Relaxed structures: Fe2O3

In Fe2O3, every Fe atom was replaced by Mn or Bi. Each began in the structure of Fe2O3, and the atoms and the lattice relaxed within its symmetry.

Fe2O3 (R-3c), spin-polarized, relaxed in vdW-DF2 (VASP):
{"group": "R-3c", "cell": {"a": 4.905, "c": 13.49}, "sites": [["Fe", "12c", 0, 0, 0.1529], ["O", "18e", 0, 0.3114, 0.25]]}

Mn2O3 (R-3c), spin-polarized, unstable to distortion according to a learned potential, relaxed in r2SCAN (our DFT code):
{"group": "R-3c", "cell": {"a": 5.053, "c": 13.766}, "sites": [["Mn", "12c", 0, 0, 0.15], ["O", "18e", 0, 0.3051, 0.75]]}

Mn2O3 (R-3c), spin-polarized, unstable to distortion according to a learned potential, relaxed in PBEsol (our DFT code) (doubtful):
{"group": "R-3c", "cell": {"a": 4.743, "c": 13.506}, "sites": [["Mn", "12c", 0, 0, 0.1547], ["O", "18e", 0, 0.312, 0.25]]}

Mn2O3 (R-3c), spin-polarized, unstable to distortion according to a learned potential, relaxed in HSE06 (our DFT code):
{"group": "R-3c", "cell": {"a": 5.06, "c": 13.796}, "sites": [["Mn", "12c", 0, 0, 0.1505], ["O", "18e", 0, 0.3045, 0.75]]}

Bi2O3 (R-3c), relaxed in vdW-DF2 (VASP):
{"group": "R-3c", "cell": {"a": 6.443, "c": 14.886}, "sites": [["Bi", "12c", 0, 0, 0.1383], ["O", "18e", 0, 0.2595, 0.75]]}
